Relaxed structures: SrCaPt2Al6

In SrCaPt2Al6, every Pt atom was replaced by Ni, Cu, Pd or Ir. Each began in the structure of SrCaPt2Al6, and the atoms and the lattice relaxed within its symmetry.

SrCaPt2Al6 (Amm2), relaxed in r2SCAN+rVV10:
{"group": "Amm2", "cell": {"a": 6.066, "b": 6.063, "c": 10.901}, "sites": [["Al", "2a", 0, 0, 0.4017], ["Al", "2b", 0.5, 0, 0.8978], ["Al", "8f", 0.2471, 0.246, 0.2459], ["Ca", "2a", 0, 0, 0.0005], ["Pt", "2a", 0, 0, 0.628], ["Pt", "2b", 0.5, 0, 0.125], ["Sr", "2b", 0.5, 0, 0.5011]]}

SrCaNi2Al6 (Amm2), relaxed in PBEsol:
{"group": "Amm2", "cell": {"a": 5.943, "b": 5.943, "c": 10.618}, "sites": [["Al", "2a", 0, 0, 0.4081], ["Al", "2b", 0.5, 0, 0.9042], ["Al", "8f", 0.2471, 0.2463, 0.2405], ["Ca", "2a", 0, 0, 0.0011], ["Ni", "2a", 0, 0, 0.6314], ["Ni", "2b", 0.5, 0, 0.1283], ["Sr", "2b", 0.5, 0, 0.5026]]}

SrCaNi2Al6 (Amm2), relaxed in r2SCAN+rVV10:
{"group": "Amm2", "cell": {"a": 5.964, "b": 5.964, "c": 10.64}, "sites": [["Al", "2a", 0, 0, 0.4074], ["Al", "2b", 0.5, 0, 0.9024], ["Al", "8f", 0.2465, 0.2453, 0.2411], ["Ca", "2a", 0, 0, 0.0008], ["Ni", "2a", 0, 0, 0.6317], ["Ni", "2b", 0.5, 0, 0.1278], ["Sr", "2b", 0.5, 0, 0.5033]]}

SrCaNi2Al6 (Amm2), relaxed in HSE06:
{"group": "Amm2", "cell": {"a": 6.009, "b": 6.016, "c": 10.566}, "sites": [["Al", "2a", 0, 0, 0.4093], ["Al", "2b", 0.5, 0, 0.9016], ["Al", "8f", 0.2467, 0.2429, 0.2406], ["Ca", "2a", 0, 0, 0.9981], ["Ni", "2a", 0, 0, 0.6355], ["Ni", "2b", 0.5, 0, 0.1284], ["Sr", "2b", 0.5, 0, 0.5026]]}

SrCaCu2Al6 (Amm2), relaxed in PBEsol:
{"group": "Amm2", "cell": {"a": 5.911, "b": 5.909, "c": 11.01}, "sites": [["Al", "2a", 0, 0, 0.5987], ["Al", "2b", 0.5, 0, 0.0999], ["Al", "8f", 0.2486, 0.2489, 0.7547], ["Ca", "2a", 0, 0, 0.994], ["Cu", "2a", 0, 0, 0.3772], ["Cu", "2b", 0.5, 0, 0.878], ["Sr", "2b", 0.5, 0, 0.4954]]}

SrCaCu2Al6 (Amm2), relaxed in r2SCAN+rVV10:
{"group": "Amm2", "cell": {"a": 5.931, "b": 5.927, "c": 11.053}, "sites": [["Al", "2a", 0, 0, 0.5998], ["Al", "2b", 0.5, 0, 0.1015], ["Al", "8f", 0.2481, 0.2485, 0.7543], ["Ca", "2a", 0, 0, 0.9935], ["Cu", "2a", 0, 0, 0.3773], ["Cu", "2b", 0.5, 0, 0.8781], ["Sr", "2b", 0.5, 0, 0.4946]]}

SrCaCu2Al6 (Amm2), relaxed in HSE06:
{"group": "Amm2", "cell": {"a": 5.944, "b": 5.942, "c": 11.223}, "sites": [["Al", "2a", 0, 0, 0.6011], ["Al", "2b", 0.5, 0, 0.1027], ["Al", "8f", 0.2487, 0.2483, 0.7532], ["Ca", "2a", 0, 0, 0.9928], ["Cu", "2a", 0, 0, 0.3786], ["Cu", "2b", 0.5, 0, 0.8799], ["Sr", "2b", 0.5, 0, 0.4943]]}

SrCaPd2Al6 (Amm2), relaxed in PBEsol:
{"group": "Amm2", "cell": {"a": 6.031, "b": 6.03, "c": 10.972}, "sites": [["Al", "2a", 0, 0, 0.5986], ["Al", "2b", 0.5, 0, 0.103], ["Al", "8f", 0.2473, 0.246, 0.7533], ["Ca", "2a", 0, 0, 0], ["Pd", "2a", 0, 0, 0.3727], ["Pd", "2b", 0.5, 0, 0.876], ["Sr", "2b", 0.5, 0, 0.4987]]}

SrCaPd2Al6 (Amm2), relaxed in r2SCAN+rVV10:
{"group": "Amm2", "cell": {"a": 6.047, "b": 6.047, "c": 11.004}, "sites": [["Al", "2a", 0, 0, 0.4007], ["Al", "2b", 0.5, 0, 0.895], ["Al", "8f", 0.2466, 0.2449, 0.2471], ["Ca", "2a", 0, 0, 0.0002], ["Pd", "2a", 0, 0, 0.6275], ["Pd", "2b", 0.5, 0, 0.1235], ["Sr", "2b", 0.5, 0, 0.5026]]}

SrCaPd2Al6 (Amm2), relaxed in HSE06:
{"group": "Amm2", "cell": {"a": 6.07, "b": 6.076, "c": 11.028}, "sites": [["Al", "2a", 0, 0, 0.4012], ["Al", "2b", 0.5, 0, 0.8948], ["Al", "8f", 0.2472, 0.2442, 0.247], ["Ca", "2a", 0, 0, 0.9996], ["Pd", "2a", 0, 0, 0.6288], ["Pd", "2b", 0.5, 0, 0.1236], ["Sr", "2b", 0.5, 0, 0.5018]]}

SrCaIr2Al6 (Amm2), relaxed in PBEsol:
{"group": "Amm2", "cell": {"a": 6.025, "b": 6.017, "c": 10.916}, "sites": [["Al", "2a", 0, 0, 0.5944], ["Al", "2b", 0.5, 0, 0.0983], ["Al", "8f", 0.2476, 0.246, 0.7572], ["Ca", "2a", 0, 0, 0.9977], ["Ir", "2a", 0, 0, 0.3712], ["Ir", "2b", 0.5, 0, 0.8743], ["Sr", "2b", 0.5, 0, 0.4976]]}

SrCaIr2Al6 (Amm2), relaxed in r2SCAN+rVV10:
{"group": "Amm2", "cell": {"a": 6.049, "b": 6.044, "c": 10.893}, "sites": [["Al", "2a", 0, 0, 0.5942], ["Al", "2b", 0.5, 0, 0.0991], ["Al", "8f", 0.247, 0.2449, 0.7571], ["Ca", "2a", 0, 0, 0.9988], ["Ir", "2a", 0, 0, 0.3703], ["Ir", "2b", 0.5, 0, 0.8742], ["Sr", "2b", 0.5, 0, 0.4972]]}

SrCaIr2Al6 (Amm2), relaxed in HSE06:
{"group": "Amm2", "cell": {"a": 6.101, "b": 6.092, "c": 10.833}, "sites": [["Al", "2a", 0, 0, 0.4086], ["Al", "2b", 0.5, 0, 0.9016], ["Al", "8f", 0.2474, 0.2432, 0.2416], ["Ca", "2a", 0, 0, 0.9996], ["Ir", "2a", 0, 0, 0.6332], ["Ir", "2b", 0.5, 0, 0.1265], ["Sr", "2b", 0.5, 0, 0.5019]]}

SrCaNi2Al6 (Amm2), held on the lattice of SrCaPt2Al6, relaxed in r2SCAN:
{"group": "Amm2", "cell": {"a": 6.087, "b": 6.084, "c": 10.914}, "sites": [["Al", "2a", 0, 0, 0.5931], ["Al", "2b", 0.5, 0, 0.0977], ["Al", "8f", 0.246, 0.2452, 0.7596], ["Ca", "2a", 0, 0, 0.9983], ["Ni", "2a", 0, 0, 0.3677], ["Ni", "2b", 0.5, 0, 0.871], ["Sr", "2b", 0.5, 0, 0.4961]]}

SrCaNi2Al6 (Amm2), held on the lattice of SrCaPt2Al6, relaxed in PBEsol:
{"group": "Amm2", "cell": {"a": 6.05, "b": 6.047, "c": 10.896}, "sites": [["Al", "2a", 0, 0, 0.408], ["Al", "2b", 0.5, 0, 0.9047], ["Al", "8f", 0.2469, 0.2465, 0.2397], ["Ca", "2a", 0, 0, 0.0024], ["Ni", "2a", 0, 0, 0.6316], ["Ni", "2b", 0.5, 0, 0.1291], ["Sr", "2b", 0.5, 0, 0.5032]]}

SrCaNi2Al6 (Amm2), held on the lattice of SrCaPt2Al6, relaxed in r2SCAN+rVV10:
{"group": "Amm2", "cell": {"a": 6.067, "b": 6.064, "c": 10.9}, "sites": [["Al", "2a", 0, 0, 0.593], ["Al", "2b", 0.5, 0, 0.0974], ["Al", "8f", 0.2462, 0.2455, 0.7596], ["Ca", "2a", 0, 0, 0.9981], ["Ni", "2a", 0, 0, 0.3682], ["Ni", "2b", 0.5, 0, 0.8713], ["Sr", "2b", 0.5, 0, 0.4961]]}

SrCaNi2Al6 (Amm2), held on the lattice of SrCaPt2Al6, relaxed in HSE06:
{"group": "Amm2", "cell": {"a": 6.096, "b": 6.094, "c": 10.907}, "sites": [["Al", "2a", 0, 0, 0.5924], ["Al", "2b", 0.5, 0, 0.0978], ["Al", "8f", 0.2464, 0.2445, 0.7598], ["Ca", "2a", 0, 0, 0.9995], ["Ni", "2a", 0, 0, 0.366], ["Ni", "2b", 0.5, 0, 0.8706], ["Sr", "2b", 0.5, 0, 0.4967]]}
